Relaxed structures: Sn7Ge4Si3

In Sn7Ge4Si3, one Ge atom in 12 (next to 3 Ge and 1 Sn) was replaced by Al or As. All runs used one cell of 42 atoms, in which the atoms and the lattice relaxed.

Sn7Ge4Si3 (Cm), relaxed in r2SCAN:
{"group": "Cm", "cell": {"a": 7.439, "b": 4.295, "c": 24.853, "beta": 95.72}, "sites": [["Ge", "2a", 0.1777, 0.5, 0.0329], ["Ge", "2a", 0.2532, 0, 0.7596], ["Ge", "2a", 0.4297, 0.5, 0.7892], ["Ge", "2a", 0.4629, 0.5, 0.8888], ["Si", "2a", 0.0391, 0.5, 0.6173], ["Si", "2a", 0.1056, 0, 0.317], ["Si", "2a", 0.3536, 0, 0.0606], ["Sn", "2a", 0.0043, 0.5, 0.5125], ["Sn", "2a", 0.0708, 0, 0.2123], ["Sn", "2a", 0.1417, 0.5, 0.9251], ["Sn", "2a", 0.2172, 0, 0.6518], ["Sn", "2a", 0.2837, 0.5, 0.3515], ["Sn", "2a", 0.322, 0.5, 0.4657], ["Sn", "2a", 0.3885, 0, 0.1655]]}

Sn7Ge4Si3 (Cm), relaxed in PBEsol:
{"group": "Cm", "cell": {"a": 7.41, "b": 4.28, "c": 24.807, "beta": 95.7}, "sites": [["Ge", "2a", 0.037, 0, 0.1111], ["Ge", "2a", 0.0703, 0, 0.2109], ["Ge", "2a", 0.2466, 0.5, 0.24], ["Ge", "2a", 0.3223, 0, 0.9668], ["Si", "2a", 0.1468, 0.5, 0.9401], ["Si", "2a", 0.3944, 0.5, 0.6831], ["Si", "2a", 0.4607, 0, 0.3824], ["Sn", "2a", 0.1118, 0.5, 0.8353], ["Sn", "2a", 0.1781, 0, 0.5346], ["Sn", "2a", 0.2163, 0, 0.6486], ["Sn", "2a", 0.2826, 0.5, 0.3478], ["Sn", "2a", 0.3583, 0, 0.0746], ["Sn", "2a", 0.4293, 0.5, 0.7877], ["Sn", "2a", 0.4956, 0, 0.487]]}

Sn7Ge4Si3 (Cm), relaxed in r2SCAN+D3(BJ)-ATM:
{"group": "Cm", "cell": {"a": 7.417, "b": 4.282, "c": 24.774, "beta": 95.71}, "sites": [["Ge", "2a", 0.0371, 0, 0.1113], ["Ge", "2a", 0.0703, 0, 0.211], ["Ge", "2a", 0.2468, 0.5, 0.2405], ["Ge", "2a", 0.3224, 0, 0.9673], ["Si", "2a", 0.1464, 0.5, 0.9392], ["Si", "2a", 0.3944, 0.5, 0.6828], ["Si", "2a", 0.461, 0, 0.3827], ["Sn", "2a", 0.1114, 0.5, 0.8343], ["Sn", "2a", 0.1779, 0, 0.5343], ["Sn", "2a", 0.2164, 0, 0.6484], ["Sn", "2a", 0.2828, 0.5, 0.3483], ["Sn", "2a", 0.3584, 0, 0.0751], ["Sn", "2a", 0.4291, 0.5, 0.7875], ["Sn", "2a", 0.4956, 0, 0.4874]]}

Al substituting for Ge (next to 3 Ge and 1 Sn) in Sn7Ge4Si3 (Cm), 1 in 12, relaxed in r2SCAN:
42
Lattice="0.0001 -7.4164 0.0003 -6.4229 3.7082 -0.0007 2.1392 -1.235 -24.8482" pbc="T T T"
Ge -2.143 -3.713 -24.055
Ge -4.278 0.004 -24.055
Ge -0.007 0.004 -24.055
Si -4.284 -2.47 -23.359
Si -0.002 -2.471 -23.358
Si -2.142 1.237 -23.345
Sn -4.283 -2.469 -20.763
Sn -0.003 -2.472 -20.762
Sn -2.14 1.236 -20.752
Sn 0.001 -4.942 -19.564
Sn -2.142 -1.238 -19.564
Sn -4.285 2.474 -19.573
Si 0 -4.943 -16.976
Si -2.142 -1.236 -16.976
Si -4.284 2.473 -16.987
Sn -2.145 -3.71 -16.115
Sn -4.283 0.005 -16.115
Sn 0.001 -0.001 -16.115
Sn -2.15 -3.714 -13.289
Sn -4.282 0.011 -13.289
Sn 0.008 -0.005 -13.289
Sn -4.283 -2.458 -12.078
Sn -0.013 -2.479 -12.078
Sn -2.13 1.23 -12.077
Si -4.283 -2.478 -9.494
Si 0.004 -2.469 -9.494
Si -2.147 1.239 -9.493
Sn -0.001 -4.944 -8.608
Sn -2.142 -1.236 -8.608
Sn -4.283 2.473 -8.618
Ge -0.001 -4.944 -5.922
Ge -2.142 -1.236 -5.922
Al -4.283 2.473 -5.941
Ge -2.135 -3.704 -5.26
Ge -4.283 -0.007 -5.26
Ge -0.008 0.005 -5.261
Ge -2.122 -3.697 -2.79
Ge -4.282 -0.022 -2.79
Ge -0.019 0.011 -2.791
Sn -4.282 -2.486 -1.873
Sn 0.012 -2.465 -1.873
Sn -2.153 1.243 -1.873

Al substituting for Ge (next to 3 Ge and 1 Sn) in Sn7Ge4Si3 (Cm), 1 in 12, relaxed in PBEsol:
42
Lattice="0.0003 -7.3892 0.0005 -6.3998 3.6949 -0.0009 2.1306 -1.2301 -24.7887" pbc="T T T"
Ge -2.137 -3.699 -23.995
Ge -4.264 0.006 -23.996
Ge -0.008 0.005 -23.995
Si -4.269 -2.46 -23.313
Si -0.004 -2.462 -23.312
Si -2.136 1.233 -23.296
Sn -4.268 -2.459 -20.723
Sn -0.004 -2.463 -20.723
Sn -2.133 1.231 -20.711
Sn 0.001 -4.924 -19.514
Sn -2.135 -1.233 -19.514
Sn -4.271 2.466 -19.526
Si 0 -4.925 -16.933
Si -2.135 -1.232 -16.934
Si -4.269 2.465 -16.947
Sn -2.138 -3.697 -16.076
Sn -4.267 0.005 -16.076
Sn 0.001 -0.001 -16.076
Sn -2.145 -3.702 -13.26
Sn -4.266 0.014 -13.261
Sn 0.011 -0.006 -13.261
Sn -0.015 -2.471 -12.041
Sn -4.267 -2.446 -12.042
Sn -2.119 1.223 -12.04
Si -4.267 -2.469 -9.465
Si 0.005 -2.46 -9.464
Si -2.139 1.235 -9.463
Sn 0 -4.926 -8.583
Sn -2.134 -1.231 -8.583
Sn -4.267 2.464 -8.591
Ge -0.001 -4.925 -5.904
Ge -2.135 -1.231 -5.904
Al -4.268 2.464 -5.919
Ge -2.125 -3.689 -5.255
Ge -4.268 -0.009 -5.256
Ge -0.01 0.006 -5.256
Ge -2.114 -3.682 -2.786
Ge -4.267 -0.022 -2.787
Ge -0.021 0.012 -2.788
Sn -4.268 -2.478 -1.866
Sn 0.013 -2.454 -1.866
Sn -2.147 1.24 -1.866

Al substituting for Ge (next to 3 Ge and 1 Sn) in Sn7Ge4Si3 (Cm), 1 in 12, relaxed in r2SCAN+D3(BJ)-ATM:
42
Lattice="0.0001 -7.3917 0.0002 -6.4015 3.6959 -0.0004 2.1328 -1.2314 -24.7674" pbc="T T T"
Ge -2.135 -3.702 -23.982
Ge -4.263 0.004 -23.982
Ge -0.007 0.004 -23.982
Si -4.269 -2.462 -23.282
Si -0.002 -2.464 -23.282
Si -2.134 1.232 -23.268
Sn -4.269 -2.461 -20.693
Sn -0.003 -2.465 -20.693
Sn -2.133 1.231 -20.683
Sn 0.001 -4.926 -19.495
Sn -2.135 -1.234 -19.495
Sn -4.271 2.466 -19.504
Si 0.001 -4.927 -16.916
Si -2.134 -1.233 -16.916
Si -4.269 2.465 -16.927
Sn -2.137 -3.698 -16.06
Sn -4.267 0.004 -16.06
Sn 0.002 -0.001 -16.059
Sn -2.144 -3.701 -13.246
Sn -4.268 0.012 -13.246
Sn 0.008 -0.005 -13.245
Sn -0.013 -2.47 -12.036
Sn -4.269 -2.449 -12.036
Sn -2.123 1.226 -12.035
Si -4.268 -2.47 -9.462
Si 0.005 -2.461 -9.461
Si -2.139 1.235 -9.461
Sn 0 -4.928 -8.579
Sn -2.134 -1.232 -8.58
Sn -4.268 2.464 -8.588
Ge 0 -4.928 -5.904
Ge -2.134 -1.232 -5.904
Al -4.268 2.464 -5.921
Ge -2.128 -3.692 -5.247
Ge -4.268 -0.007 -5.247
Ge -0.007 0.004 -5.248
Ge -2.115 -3.685 -2.785
Ge -4.268 -0.022 -2.785
Ge -0.019 0.011 -2.785
Sn -4.268 -2.478 -1.872
Sn 0.012 -2.457 -1.872
Sn -2.146 1.239 -1.872

As substituting for Ge (next to 3 Ge and 1 Sn) in Sn7Ge4Si3 (Cm), 1 in 12, relaxed in r2SCAN:
42
Lattice="-0.0004 -7.4726 0.0001 -6.4709 3.736 -0.0001 2.1565 -1.2451 -24.6274" pbc="T T T"
Ge -2.157 -3.734 -23.811
Ge -4.317 -0.001 -23.811
Ge 0.002 -0.001 -23.811
Si -4.315 -2.491 -23.143
Si 0 -2.49 -23.143
Si -2.158 1.246 -23.149
Sn -4.315 -2.492 -20.55
Sn 0 -2.49 -20.55
Sn -2.159 1.246 -20.554
Sn -0.002 -4.982 -19.409
Sn -2.158 -1.245 -19.409
Sn -4.314 2.491 -19.404
Si -0.001 -4.982 -16.818
Si -2.157 -1.245 -16.818
Si -4.313 2.49 -16.812
Sn -2.155 -3.735 -15.972
Sn -4.314 -0.003 -15.972
Sn -0.002 0.001 -15.973
Sn -2.153 -3.734 -13.144
Sn -4.314 -0.005 -13.144
Sn -0.005 0.003 -13.145
Sn -4.315 -2.499 -12.007
Sn 0.006 -2.486 -12.007
Sn -2.165 1.25 -12.006
Si -4.314 -2.485 -9.412
Si -0.005 -2.494 -9.412
Si -2.151 1.242 -9.411
Sn 0 -4.982 -8.574
Sn -2.157 -1.246 -8.574
Sn -4.314 2.491 -8.582
Ge 0 -4.982 -5.925
Ge -2.157 -1.245 -5.925
As -4.314 2.49 -5.889
Ge -2.105 -3.706 -5.2
Ge -4.314 -0.06 -5.2
Ge -0.052 0.03 -5.199
Ge -2.164 -3.741 -2.741
Ge -4.314 0.008 -2.741
Ge 0.007 -0.004 -2.74
Sn -4.314 -2.485 -1.853
Sn -0.005 -2.494 -1.853
Sn -2.152 1.243 -1.853

As substituting for Ge (next to 3 Ge and 1 Sn) in Sn7Ge4Si3 (Cm), 1 in 12, relaxed in PBEsol:
42
Lattice="-0.0001 -7.4421 0 -6.4449 3.721 0.0001 2.1484 -1.2404 -24.5888" pbc="T T T"
Ge -2.148 -3.718 -23.769
Ge -4.299 -0.002 -23.769
Ge 0.003 -0.002 -23.769
Si -4.296 -2.482 -23.124
Si 0.001 -2.481 -23.124
Si -2.149 1.241 -23.131
Sn -4.296 -2.483 -20.537
Sn 0.002 -2.48 -20.537
Sn -2.15 1.241 -20.542
Sn -0.001 -4.962 -19.376
Sn -2.148 -1.24 -19.376
Sn -4.295 2.48 -19.369
Si 0.001 -4.962 -16.793
Si -2.147 -1.241 -16.793
Si -4.294 2.479 -16.784
Sn -2.144 -3.72 -15.948
Sn -4.296 -0.004 -15.948
Sn -0.001 0 -15.949
Sn -2.142 -3.716 -13.131
Sn -4.298 -0.008 -13.131
Sn -0.009 0.005 -13.132
Sn -4.298 -2.492 -11.976
Sn 0.009 -2.474 -11.976
Sn -2.16 1.247 -11.976
Si -4.297 -2.475 -9.39
Si -0.005 -2.483 -9.39
Si -2.143 1.238 -9.39
Sn -0.001 -4.961 -8.553
Sn -2.149 -1.24 -8.553
Sn -4.297 2.481 -8.558
Ge -0.001 -4.961 -5.908
Ge -2.149 -1.24 -5.908
As -4.296 2.481 -5.873
Ge -2.102 -3.694 -5.193
Ge -4.297 -0.054 -5.193
Ge -0.047 0.027 -5.193
Ge -2.158 -3.726 -2.735
Ge -4.297 0.01 -2.735
Ge 0.009 -0.005 -2.734
Sn -4.297 -2.473 -1.846
Sn -0.007 -2.485 -1.846
Sn -2.142 1.237 -1.846

As substituting for Ge (next to 3 Ge and 1 Sn) in Sn7Ge4Si3 (Cm), 1 in 12, relaxed in r2SCAN+D3(BJ)-ATM:
42
Lattice="-0.0003 -7.4493 0.0001 -6.4508 3.7243 -0.0002 2.1496 -1.2411 -24.548" pbc="T T T"
Ge -2.15 -3.722 -23.744
Ge -4.303 -0.002 -23.744
Ge 0.002 -0.001 -23.744
Si -4.301 -2.484 -23.064
Si 0 -2.483 -23.064
Si -2.151 1.242 -23.069
Sn -4.301 -2.485 -20.478
Sn 0.001 -2.482 -20.478
Sn -2.151 1.242 -20.481
Sn -0.001 -4.967 -19.34
Sn -2.15 -1.241 -19.34
Sn -4.3 2.482 -19.334
Si -0.001 -4.966 -16.758
Si -2.151 -1.241 -16.758
Si -4.3 2.483 -16.751
Sn -2.149 -3.723 -15.916
Sn -4.302 -0.003 -15.916
Sn -0.003 0.002 -15.917
Sn -2.145 -3.721 -13.1
Sn -4.301 -0.007 -13.1
Sn -0.006 0.004 -13.101
Sn -4.301 -2.493 -11.965
Sn 0.008 -2.478 -11.965
Sn -2.159 1.246 -11.965
Si -4.302 -2.478 -9.379
Si -0.005 -2.485 -9.379
Si -2.147 1.239 -9.379
Sn -4.301 2.483 -8.551
Sn -0.001 -4.966 -8.548
Sn -2.151 -1.241 -8.548
Ge -0.001 -4.966 -5.908
Ge -2.151 -1.241 -5.908
As -4.301 2.483 -5.868
Ge -2.098 -3.694 -5.191
Ge -4.301 -0.061 -5.191
Ge -0.054 0.031 -5.19
Ge -2.157 -3.729 -2.74
Ge -4.301 0.008 -2.74
Ge 0.007 -0.004 -2.739
Sn -4.301 -2.478 -1.857
Sn -0.005 -2.486 -1.857
Sn -2.146 1.239 -1.857
